Relaxed structures: InSe

One point defect at a time was put into strained InSe: Se vacancy; Se interstitial; O interstitial. The perfect cell has 32 atoms. Its lattice was held, and the atoms relaxed.

InSe (P63/mmc), under -4.5% of biaxial strain in the (0001) plane, relaxed in PBE+D3(BJ):
{"group": "P6_3/mmc", "cell": {"a": 3.852, "c": 17.215}, "sites": [["In", "4f", "1/3", "2/3", 0.6694], ["Se", "4f", "1/3", "2/3", 0.0888]]}

A neutral Se vacancy in InSe (P63/mmc), under -4.5% of biaxial strain in the (0001) plane, 32-atom cell, relaxed in PBE+D3(BJ):
{"group": "P3m1", "cell": {"a": 7.703, "c": 17.215}, "sites": [["In", "1a", 0, 0, 0.1696], ["In", "1a", 0, 0, 0.331], ["In", "1c", "2/3", "1/3", 0.6674], ["In", "1c", "2/3", "1/3", 0.8283], ["In", "3d", 0.0004, 0.5002, 0.3333], ["In", "3d", 0.0004, 0.5002, 0.1715], ["In", "3d", 0.1468, 0.2936, 0.6644], ["In", "3d", 0.1639, 0.3277, 0.8284], ["Se", "1a", 0, 0, 0.9134], ["Se", "1c", "2/3", "1/3", 0.091], ["Se", "1c", "2/3", "1/3", 0.4134], ["Se", "3d", 0.0008, 0.5004, 0.908], ["Se", "3d", 0.0043, 0.5021, 0.5896], ["Se", "3d", 0.1653, 0.3306, 0.4137], ["Se", "3d", 0.1673, 0.3346, 0.0903]]}

A neutral Se interstitial in InSe (P63/mmc), under -4.5% of biaxial strain in the (0001) plane, 32-atom cell, relaxed in PBE+D3(BJ):
{"group": "Pm", "cell": {"a": 7.703, "b": 17.215, "c": 7.703, "beta": 120.0}, "sites": [["In", "2c", 0.1629, 0.3598, 0.8368], ["In", "2c", 0.1754, 0.4192, 0.3457], ["In", "2c", 0.3332, 0.0802, 0.1712], ["In", "2c", 0.3336, 0.0803, 0.6663], ["In", "2c", 0.6561, 0.4193, 0.8237], ["In", "2c", 0.659, 0.4195, 0.3357], ["In", "2c", 0.8284, 0.0802, 0.6659], ["In", "2c", 0.8314, 0.0795, 0.1678], ["Se", "1b", 0.2334, 0.5, 0.7902], ["Se", "2c", 0.1623, 0.1603, 0.3331], ["Se", "2c", 0.165, 0.1584, 0.8346], ["Se", "2c", 0.3492, 0.3237, 0.2046], ["Se", "2c", 0.3501, 0.32, 0.6508], ["Se", "2c", 0.6659, 0.1606, 0.3333], ["Se", "2c", 0.6666, 0.1604, 0.837], ["Se", "2c", 0.7956, 0.3242, 0.648], ["Se", "2c", 0.8317, 0.3451, 0.1671]]}

A neutral O interstitial in InSe (P63/mmc), under -4.5% of biaxial strain in the (0001) plane, 32-atom cell, relaxed in PBE+D3(BJ):
33
Lattice="-3.8516 6.6712 0 -3.8516 -6.6712 0 0 0 17.2152" pbc="T T T"
Se -3.726 -2.134 1.529
Se -5.656 1.209 1.529
Se -1.822 1.194 1.523
Se -3.769 4.517 1.511
In -3.746 -4.365 2.895
In -5.685 -1.037 2.874
In -1.807 -1.014 2.926
In -3.727 2.311 2.926
In -5.659 -1.021 5.645
In -3.71 -4.343 5.666
In -1.78 -1.035 5.708
In -3.731 2.345 5.708
Se -3.74 -2.118 7.049
Se -5.649 1.189 7.049
Se -1.777 1.22 7.097
Se -3.705 4.554 7.105
Se -4.288 -4.677 9.436
Se -2.125 -1.336 10.116
Se -4.164 2.197 10.116
Se -5.883 -1.151 10.249
In -2.077 1.047 11.226
O -3.652 -4.31 11.317
In -3.992 4.388 11.553
In -3.958 -2.221 11.725
In -5.847 1.052 11.725
In -1.929 1.132 14.078
In -3.893 4.446 14.337
In -3.896 -2.174 14.479
In -5.776 1.082 14.479
Se -3.946 -4.48 15.688
Se -1.917 -0.994 15.682
Se -3.765 2.205 15.682
Se -5.867 -1.141 15.843
